Relaxed structures: Fe4Al3Si

Films of Fe4Al3Si with (110) faces were cut to different thicknesses. Each has the bulk's composition, and bare surfaces. Indices refer to the conventional cell of the ordered crystal (P4/mmm). The in-plane lattice was held at the bulk's, and all atoms relaxed.

The (110) surface of Fe4Al3Si (P4/mmm), 4.0 Å film, spin-polarized, relaxed in PBEsol:
16
Lattice="11.3108 0 0 0 3.9694 0 0 0 14.9847" pbc="T T F"
Al 0 0 6.056
Al 2.922 0 6.228
Si 5.655 0 6.221
Al 8.389 0 6.228
Fe 4.417 1.985 6.68
Fe 6.894 1.985 6.68
Fe 1.36 1.985 6.767
Fe 9.951 1.985 6.767
Fe 1.36 0 8.218
Fe 9.951 0 8.218
Fe 4.417 0 8.305
Fe 6.894 0 8.305
Al 2.922 1.985 8.757
Si 5.655 1.985 8.764
Al 8.389 1.985 8.757
Al 0 1.985 8.928

The (110) surface of Fe4Al3Si (P4/mmm), 6.0 Å film, spin-polarized, relaxed in PBEsol:
24
Lattice="11.3108 0 0 0 3.9694 0 0 0 16.9695" pbc="T T F"
Al 0 0 6.37
Al 2.93 0 6.371
Si 5.655 0 6.425
Al 8.381 0 6.371
Fe 4.4 1.985 6.545
Fe 6.91 1.985 6.545
Fe 1.466 1.985 6.557
Fe 9.845 1.985 6.557
Fe 1.45 0 8.485
Fe 4.37 0 8.485
Fe 6.941 0 8.485
Fe 9.86 0 8.485
Al 0 1.985 8.485
Al 2.944 1.985 8.485
Si 5.655 1.985 8.485
Al 8.366 1.985 8.485
Fe 1.466 1.985 10.413
Fe 4.4 1.985 10.425
Fe 6.91 1.985 10.425
Fe 9.845 1.985 10.413
Si 5.655 0 10.544
Al 0 0 10.6
Al 2.93 0 10.598
Al 8.381 0 10.598

The (110) surface of Fe4Al3Si (P4/mmm), 7.9 Å film, spin-polarized, relaxed in PBEsol:
32
Lattice="11.3108 0 0 0 3.9694 0 0 0 18.9542" pbc="T T F"
Al 0 0 6.224
Al 2.948 0 6.317
Al 8.363 0 6.317
Si 5.655 0 6.426
Fe 1.432 1.985 6.601
Fe 4.405 1.985 6.59
Fe 6.905 1.985 6.59
Fe 9.878 1.985 6.601
Fe 1.437 0 8.315
Fe 9.874 0 8.315
Fe 4.344 0 8.452
Fe 6.966 0 8.452
Al 0 1.985 8.599
Al 2.892 1.985 8.554
Si 5.655 1.985 8.578
Al 8.419 1.985 8.554
Al 0 0 10.355
Al 2.892 0 10.4
Si 5.655 0 10.376
Al 8.419 0 10.4
Fe 4.344 1.985 10.502
Fe 6.966 1.985 10.502
Fe 1.437 1.985 10.639
Fe 9.874 1.985 10.639
Fe 1.432 0 12.353
Fe 4.405 0 12.364
Fe 6.905 0 12.364
Fe 9.878 0 12.353
Si 5.655 1.985 12.528
Al 2.948 1.985 12.638
Al 8.363 1.985 12.638
Al 0 1.985 12.73

The (110) surface of Fe4Al3Si (P4/mmm), 9.9 Å film, spin-polarized, relaxed in PBEsol:
40
Lattice="11.3108 0 0 0 3.9694 0 0 0 20.9389" pbc="T T F"
Al 0 0 6.211
Al 2.957 0 6.326
Al 8.353 0 6.326
Si 5.655 0 6.448
Fe 1.437 1.985 6.587
Fe 4.412 1.985 6.597
Fe 6.899 1.985 6.597
Fe 9.874 1.985 6.587
Fe 1.426 0 8.306
Fe 9.885 0 8.306
Fe 4.355 0 8.477
Fe 6.955 0 8.477
Al 2.896 1.985 8.533
Al 8.415 1.985 8.533
Al 0 1.985 8.564
Si 5.655 1.985 8.581
Al 0 0 10.469
Al 2.831 0 10.469
Si 5.655 0 10.469
Al 8.479 0 10.469
Fe 1.444 1.985 10.469
Fe 4.335 1.985 10.469
Fe 6.975 1.985 10.469
Fe 9.867 1.985 10.469
Al 0 1.985 12.375
Al 2.896 1.985 12.406
Si 5.655 1.985 12.358
Al 8.415 1.985 12.406
Fe 4.355 0 12.462
Fe 6.955 0 12.462
Fe 1.426 0 12.633
Fe 9.885 0 12.633
Fe 4.412 1.985 14.342
Fe 6.899 1.985 14.342
Fe 1.437 1.985 14.352
Fe 9.874 1.985 14.352
Si 5.655 0 14.491
Al 2.957 0 14.613
Al 8.353 0 14.613
Al 0 0 14.728
